Relaxed structures from a DFT study of Nb on In's site in InP (F-43m); neutral

They can include metastable forms, forms that only their symmetry keeps from distorting, and reference structures, such as a clean host or a free molecule. Many lattices were held, and may come from another functional.

A supercell with the defect (31 In, 1 Nb and 32 P atoms, net moment 2 μB), relaxed in r2SCAN:
64
Lattice="0 11.8937 0 -11.8937 0 0 0 0 11.8937" pbc="T T T"
Nb 0 -0.001 0
In -8.931 2.961 0.002
In -5.947 5.945 0
In 0 5.944 0
In -2.962 8.929 0.003
In -5.947 11.89 0
P -10.464 1.429 1.43
P -1.43 10.462 1.43
P -4.46 1.484 1.486
P -7.438 4.453 1.486
P -1.486 4.457 1.486
P -10.408 7.432 1.486
P -4.455 7.437 1.486
P -7.435 10.405 1.487
In -8.932 0.001 2.963
In -11.891 2.961 2.963
In -5.945 2.969 2.972
In -8.922 5.947 2.972
In -2.972 5.943 2.972
In -5.949 8.919 2.973
In -0.003 8.929 2.963
In -2.962 11.89 2.963
P -7.439 1.483 4.455
P -1.486 1.484 4.46
P -10.408 4.454 4.456
P -4.46 4.457 4.46
P -7.433 7.431 4.461
P -1.486 7.437 4.455
P -10.408 10.405 4.459
P -4.455 10.406 4.455
In -8.922 2.97 5.948
In -2.972 2.969 5.946
In -5.947 5.943 5.947
In 0 5.945 5.947
In -8.922 8.919 5.945
In -2.972 8.919 5.949
In -5.947 11.891 5.947
In 0 11.89 5.947
P -10.408 1.484 7.434
P -4.455 1.483 7.439
P -7.434 4.457 7.434
P -1.486 4.453 7.439
P -10.408 7.437 7.439
P -4.46 7.431 7.434
P -7.439 10.406 7.439
P -1.486 10.405 7.435
In -2.962 0 8.932
In -5.948 2.97 8.922
In -0.002 2.961 8.931
In -8.922 5.944 8.922
In -2.971 5.947 8.923
In -11.891 8.929 8.932
In -5.945 8.919 8.922
In -8.931 11.89 8.932
P -7.434 1.484 10.408
P -10.408 4.457 10.408
P -4.455 4.453 10.408
P -7.439 7.437 10.408
P -1.486 7.433 10.409
P -4.459 10.405 10.408
P -1.43 1.429 10.464
P -10.464 10.462 10.464
In -2.963 2.961 11.892
In -8.931 8.929 11.891

A supercell with the defect (107 In, 1 Nb and 108 P atoms, net moment 2 μB), relaxed in r2SCAN:
216
Lattice="0 17.8406 0 -17.8406 0 0 0 0 17.8406" pbc="T T T"
In -11.896 0 0
In -5.945 0 0
In -14.879 2.961 0.003
In -8.92 2.973 0
In -2.961 2.961 -0.001
In -11.899 5.942 -0.001
In -5.942 5.942 0.001
In 0 5.945 0
In -14.868 8.921 0
In -8.92 8.921 0
In -2.973 8.92 0
In -11.899 11.899 0.001
In -5.941 11.899 -0.001
In 0 11.896 0
In -14.88 14.88 -0.002
In -8.921 14.868 0
In -2.96 14.88 0.002
P -16.411 1.429 1.43
P -1.427 16.414 1.427
P -10.407 1.486 1.486
P -4.459 1.486 1.486
P -13.389 4.453 1.485
P -7.433 4.459 1.487
P -1.486 4.459 1.486
P -16.355 7.434 1.486
P -10.409 7.431 1.485
P -4.459 7.433 1.487
P -13.382 10.408 1.487
P -7.431 10.41 1.485
P -1.486 10.407 1.486
P -16.354 13.382 1.486
P -10.408 13.382 1.487
P -4.451 13.39 1.485
P -13.381 16.354 1.486
P -7.434 16.355 1.486
In -14.879 0.001 2.961
In -8.921 0 2.973
In -11.896 2.971 2.971
In -5.944 2.972 2.972
In 0.002 2.96 2.961
In -14.87 5.946 2.971
In -8.921 5.946 2.972
In -2.972 5.944 2.972
In -11.894 8.92 2.972
In -5.946 8.921 2.972
In -0.001 8.92 2.973
In -14.869 11.896 2.973
In -8.92 11.894 2.972
In -2.972 11.896 2.971
In -11.897 14.868 2.973
In -5.945 14.87 2.971
In -0.002 14.88 2.96
In -2.96 17.838 2.96
P -13.389 1.485 4.452
P -7.433 1.487 4.459
P -1.486 1.486 4.459
P -16.356 4.452 4.452
P -10.409 4.459 4.458
P -4.46 4.46 4.46
P -13.382 7.432 4.458
P -7.433 7.434 4.459
P -1.487 7.433 4.459
P -16.354 10.408 4.459
P -10.407 10.407 4.459
P -4.458 10.409 4.458
P -13.381 13.38 4.46
P -7.432 13.382 4.458
P -1.485 13.389 4.451
P -16.355 16.354 4.459
P -10.408 16.354 4.459
P -4.451 16.356 4.451
In -11.899 -0.001 5.942
In -5.941 0.001 5.941
In 0 0 5.945
In -14.869 2.972 5.945
In -8.92 2.972 5.946
In -2.972 2.972 5.944
In -11.895 5.946 5.946
In -5.946 5.946 5.946
In -0.001 5.942 5.941
In -14.868 8.92 5.946
In -8.92 8.92 5.947
In -2.972 8.921 5.946
In -11.894 11.894 5.947
In -5.946 11.895 5.946
In 0.001 11.899 5.941
In -14.869 14.868 5.945
In -8.92 14.869 5.946
In -2.971 14.869 5.945
P -16.355 1.486 7.433
P -10.41 1.485 7.431
P -4.459 1.487 7.433
P -13.382 4.459 7.432
P -7.433 4.459 7.434
P -1.487 4.459 7.433
P -16.355 7.431 7.431
P -10.408 7.433 7.433
P -4.459 7.434 7.433
P -13.381 10.407 7.434
P -7.433 10.408 7.433
P -1.485 10.41 7.431
P -16.354 13.382 7.433
P -10.407 13.382 7.434
P -4.458 13.382 7.432
P -13.382 16.354 7.433
P -7.431 16.356 7.431
P -1.486 16.355 7.433
In -14.868 0 8.92
In -8.92 0.001 8.92
In -2.973 0 8.92
In -11.895 2.972 8.92
In -5.946 2.972 8.921
In 0 2.973 8.92
In -14.869 5.946 8.921
In -8.92 5.946 8.921
In -2.972 5.946 8.921
In -11.894 8.92 8.921
In -5.946 8.92 8.92
In 0 8.921 8.92
In -14.868 11.895 8.921
In -8.92 11.894 8.92
In -2.972 11.894 8.92
In -11.894 14.869 8.921
In -5.946 14.869 8.92
In 0 14.868 8.92
P -13.382 1.487 10.408
P -7.431 1.485 10.41
P -1.486 1.486 10.407
P -16.354 4.459 10.408
P -10.407 4.459 10.407
P -4.458 4.459 10.409
P -13.381 7.433 10.408
P -7.433 7.433 10.408
P -1.484 7.431 10.409
P -16.355 10.41 10.41
P -10.408 10.408 10.408
P -4.459 10.407 10.407
P -13.382 13.382 10.409
P -7.434 13.382 10.407
P -1.487 13.382 10.408
P -16.355 16.355 10.407
P -10.409 16.356 10.409
P -4.459 16.354 10.408
In -11.899 0.001 11.899
In -5.941 -0.001 11.899
In 0 0 11.895
In -14.869 2.972 11.897
In -8.92 2.972 11.895
In -2.971 2.971 11.895
In -11.895 5.946 11.895
In -5.946 5.946 11.895
In 0.001 5.942 11.899
In -14.868 8.92 11.895
In -8.921 8.92 11.894
In -2.972 8.92 11.894
In -11.895 11.895 11.895
In -5.947 11.894 11.894
In -0.001 11.899 11.899
In -14.87 14.869 11.895
In -8.921 14.869 11.894
In -2.973 14.868 11.897
P -16.355 1.486 13.382
P -10.408 1.487 13.382
P -4.452 1.485 13.389
P -13.381 4.459 13.381
P -7.432 4.459 13.382
P -1.485 4.452 13.388
P -16.354 7.433 13.382
P -10.407 7.433 13.381
P -4.458 7.432 13.382
P -13.382 10.408 13.382
P -7.434 10.407 13.381
P -1.487 10.408 13.382
P -16.356 13.389 13.389
P -10.409 13.382 13.382
P -4.46 13.38 13.381
P -13.388 16.355 13.388
P -7.433 16.354 13.382
P -1.486 16.355 13.382
In -8.92 0 14.868
In -2.961 0.001 14.88
In -11.897 2.972 14.869
In -5.945 2.972 14.869
In -0.003 2.961 14.879
In -14.869 5.944 14.869
In -8.92 5.946 14.869
In -2.971 5.945 14.87
In -11.895 8.92 14.869
In -5.946 8.92 14.869
In 0 8.921 14.868
In -14.869 11.895 14.869
In -8.921 11.895 14.868
In -2.972 11.896 14.869
In -11.895 14.87 14.87
In -5.945 14.868 14.869
In 0.002 14.879 14.88
In -14.879 17.838 14.879
P -1.43 1.429 16.411
P -13.382 1.486 16.355
P -7.434 1.486 16.354
P -16.355 4.458 16.355
P -10.408 4.459 16.354
P -4.452 4.452 16.356
P -13.382 7.433 16.354
P -7.431 7.431 16.355
P -1.486 7.434 16.355
P -16.354 10.407 16.355
P -10.41 10.41 16.355
P -4.459 10.408 16.354
P -13.389 13.389 16.356
P -7.433 13.382 16.354
P -1.486 13.382 16.355
P -16.411 16.411 16.411
P -10.407 16.355 16.355
P -4.459 16.354 16.354
Nb -17.838 0.003 17.838

A supercell with the defect (31 In, 1 Nb and 32 P atoms, net moment 2 μB), relaxed in HSE06 with r2SCAN's correction to the forces for the k-mesh:
64
Lattice="0 11.8446 0 -11.8446 0 0 0 0 11.8446" pbc="T T T"
Nb -0.001 0 0.001
In -8.893 2.952 0.002
In -2.954 2.952 0
In -5.923 5.922 0
In -0.001 5.92 0.001
In -8.894 8.891 0
In -2.953 8.891 0.004
In -5.924 11.843 0.001
P -10.411 1.435 1.432
P -1.432 10.413 1.432
P -4.441 1.48 1.479
P -7.406 4.439 1.477
P -1.48 4.442 1.479
P -10.365 7.404 1.479
P -4.437 7.408 1.479
P -7.403 10.365 1.48
In -8.894 0 2.954
In -5.922 2.959 2.96
In 0 2.952 2.955
In -8.885 5.923 2.959
In -2.961 5.92 2.961
In -5.925 8.884 2.961
In -0.004 8.891 2.953
In -2.953 11.842 2.953
P -7.406 1.481 4.436
P -1.479 1.48 4.441
P -10.364 4.439 4.436
P -4.441 4.442 4.441
P -7.402 7.403 4.441
P -1.479 7.408 4.437
P -10.364 10.365 4.44
P -4.437 10.366 4.437
In -5.923 -0.001 5.923
In -8.886 2.959 5.924
In -2.96 2.959 5.922
In -5.923 5.92 5.923
In 0 5.922 5.923
In -8.885 8.884 5.922
In -2.961 8.884 5.925
In -0.001 11.843 5.924
P -10.364 1.481 7.402
P -4.436 1.481 7.406
P -7.402 4.442 7.402
P -1.477 4.439 7.406
P -10.364 7.409 7.406
P -4.441 7.403 7.402
P -7.406 10.367 7.406
P -1.48 10.365 7.403
In -2.954 0.001 8.894
In -5.924 2.959 8.886
In -0.002 2.952 8.892
In -8.886 5.921 8.885
In -2.959 5.923 8.885
In -5.922 8.885 8.885
In 0 8.891 8.894
In -8.893 11.843 8.893
P -1.432 1.435 10.41
P -7.402 1.481 10.364
P -10.363 4.442 10.363
P -4.436 4.439 10.363
P -7.406 7.409 10.364
P -1.479 7.404 10.365
P -10.411 10.413 10.411
P -4.44 10.365 10.364

A supercell with the defect (31 In, 1 Nb and 32 P atoms, net moment 2 μB), relaxed in PBEsol with r2SCAN's correction to the forces for the k-mesh:
64
Lattice="0 11.8636 0 -11.8636 0 0 0 0 11.8636" pbc="T T T"
In -5.932 -0.001 0
In -8.913 2.951 0.003
In -5.932 5.931 0
In 0 5.931 0
In -2.955 8.909 0.002
Nb -0.004 11.861 0.004
P -10.453 1.411 1.408
P -1.412 10.452 1.412
P -4.447 1.483 1.481
P -7.42 4.443 1.48
P -1.481 4.45 1.48
P -10.38 7.416 1.481
P -4.442 7.422 1.481
P -7.414 10.383 1.48
In -8.913 0.002 2.951
In -5.932 2.963 2.965
In 0.001 2.951 2.952
In -8.9 5.932 2.965
In -2.965 5.929 2.965
In -5.935 8.898 2.966
In -0.001 8.909 2.955
In -2.955 11.862 2.955
P -7.421 1.482 4.441
P -1.481 1.484 4.447
P -10.382 4.443 4.441
P -4.448 4.449 4.448
P -7.414 7.415 4.448
P -1.481 7.422 4.442
P -10.38 10.383 4.447
P -4.442 10.383 4.442
In -5.933 0 5.933
In 0 0 5.932
In -8.9 2.964 5.934
In -2.965 2.963 5.932
In -5.932 5.931 5.932
In 0 5.932 5.932
In -8.9 8.898 5.932
In -2.966 8.898 5.935
P -10.38 1.483 7.414
P -4.441 1.482 7.421
P -1.48 4.444 7.42
P -7.413 4.45 7.413
P -10.382 7.423 7.421
P -4.448 7.415 7.414
P -7.42 10.384 7.421
P -1.48 10.383 7.414
In -2.951 0.002 8.913
In -5.934 2.964 8.9
In -0.003 2.951 8.912
In -8.899 5.93 8.899
In -2.965 5.932 8.901
In -11.862 8.913 8.913
In -5.932 8.898 8.9
In -8.913 11.86 8.913
P -7.414 1.483 10.38
P -10.38 4.449 10.38
P -4.441 4.443 10.382
P -7.421 7.423 10.382
P -1.481 7.417 10.38
P -4.447 10.382 10.38
P -1.408 1.411 10.453
P -10.453 10.457 10.454
In -2.951 2.951 11.862
In -8.913 8.913 11.862
